Crystal record: RbSrBi (Imm2)

This crystal was modelled from BaSrBi (Imm2; itself made from Sr2Bi by substitution) by replacing Ba by Rb.

Method
The geometry is from PBEsol (VASP, 520 eV cutoff) under symmetry constraints. Values from the machine-learned potential PET-MAD-S 1.6 follow a separate relaxation.

Computing times, on virtual CPUs of a shared server
Method | k-points | One run
PBEsol (VASP) | 7×7×7 | 3.8 min on 2 CPUs
PET-MAD-S 1.6 | n/a | under 1 s on 1 CPU
One run is the wall time to compute the 6-atom cell from scratch, at fixed geometry with those k-points, plus any analysis of its bands, orbitals and charges, which differs between methods.

A machine-learned potential finds that this structure, once disturbed, distorts and gains at least 15 meV per atom.

Structure
The crystal is orthorhombic, Imm2 (No. 44), with a = 4.770 Å, b = 5.651 Å, c = 18.820 Å. Its sites are Sr 2b (1/2, 0, 0.0013), 2a (0, 0, 0.3107); Rb 2b (0, 1/2, 0.0035), 2a (0, 0, 0.6819); Bi 2a (0, 0, 0.1307), 2a (0, 0, 0.8719).

Properties
Property | Method and value
Formation energy (eV/atom) | PBEsol gives −0.470, PET-MAD-S 1.6 gives −0.626
Volume per atom (Å³) | PBEsol gives 42.28, PET-MAD-S 1.6 gives 43.29
Bulk modulus (GPa) | PET-MAD-S 1.6 gives 18

It has no band gap in PBEsol.

Stability
At 0 K, PET-MAD-S 1.6 finds no imaginary vibration in a supercell of 24 atoms.